LiTiPtIn (F-43m)

This crystal was built from LiTiPtGa (F-43m) by replacing Ga by In.

VASP relaxed the cell in r2SCAN, with PBE PAW potentials (Li_sv, Ti_sv, In_d, Pt), a 520 eV cutoff, Gaussian smearing of 0.02 eV. That geometry also served for the hybrid HSE06 (VASP).

Computing times, on virtual CPUs of a shared Intel Xeon server
Method | k-points | One run
r2SCAN (VASP) | 9×9×9 | not given
MS2 (GPAW) | 9×9×9 | 1.8 min on 2 CPUs
MS-B86bl (VASP) | 9×9×9 | not given
PBE0 (VASP) | 5×5×5 | not given
HSE06 (VASP) | 4×4×4 | not given
RPA@r2SCAN (VASP) | n/a | not given
PBEsol+DMFT (w2dynamics) | 16×16×16 | not given
One run is the wall time to compute the 4-atom cell from scratch, at fixed geometry with those k-points, plus any analysis of its bands, orbitals and charges, which differs between methods. Semilocal runs correct the energies, forces and stresses of HSE06 (VASP) for a coarse k-mesh, and a single run's time leaves them out. The RPA's time for a cell covers about twenty starts of its program, on the primitive cell and several k-meshes, which count as one run. DMFT's k-points and times are for primitive cells, which can have fewer atoms, and one run covers its bands and all the iterations of its loop.

Spin-orbit coupling is left out of the gap, though the crystal holds Pt. A mobility here is the drift mobility that phonons alone allow, with no impurities, defects or alloy disorder; a Hall mobility can be 0.6 to 2 times that. It is from the Boltzmann equation at the r2SCAN geometry, with bands fitted to a separate HSE06 run and spin–orbit coupling added. The phonons and couplings are PBEsol's, as the program for them takes no meta-GGA. The phonons are adjusted to match the speeds of sound and zone-centre vibrations of r2SCAN (VASP), and PBEsol's permittivity is lowered by a rule tuned to measured ones. In tests with r2SCAN the mobility was 0.7 to 1.2 times the highest measured one for the purest crystals (Si, Ge, GaAs and InP). Across 33 crystals this ratio was typically 1.3, as it was with PBEsol, and between 0.8 and 5 in four cases out of five. A change of under about 10% can be numerical. For holes, two kinds of valley lie so close in energy that HSE06's usual error could change the mobility greatly. The HSE06 k-mesh is coarse, which can put its gap about 0.05 eV off.

The crystal is cubic (F-43m). Its primitive cell in JSON:
{"lattice_angstrom": [[0.0, 3.1648, 3.1648], [3.1648, 0.0, 3.1648], [3.1648, 3.1648, 0.0]], "species": ["Li", "Ti", "In", "Pt"], "fractional": [[0.0, 0.0, 0.0], [0.75, 0.75, 0.75], [0.25, 0.25, 0.25], [0.5, 0.5, 0.5]]}

At 0 K, r2SCAN finds no imaginary vibration at the zone centre. The RPA's numerical error is about 5 meV per atom in a crystal with a clear gap and 15 in one without, or at times three times that, so it doesn't resolve smaller differences. In RPA@r2SCAN (VASP), at the r2SCAN geometry, this crystal's formation energy from the elements is −0.708 eV/atom.

Method | Band gap (eV) | Formation energy (eV/atom) | Volume per atom (Å³) | Hole mobility at 300 K (mean over directions), in cm²/(V s)
r2SCAN | 1.13 | −0.765 | 15.85 | 21.8
HSE06 | 1.37 | n/a | n/a | n/a

In r2SCAN the gap is indirect; the valence edge is mainly Ti d. PBE0 typically makes a semiconductor's gap 0.5 eV too wide. The hybrid PBE0 in the program VASP disagrees on the band gap, giving 2.01 eV. Dynamical mean-field theory (PBEsol+DMFT in w2dynamics; U = 3.7 eV and J = 0.57 eV on Ti d) describes the paramagnet at 600 K. Such results depend on U and J, and a gap is typically 0.6 eV off. The paramagnet is an insulator, whose states are 56% Ti d just below the gap and 81% just above. It has a gap of about 0.9 eV and no large unscreened d moment.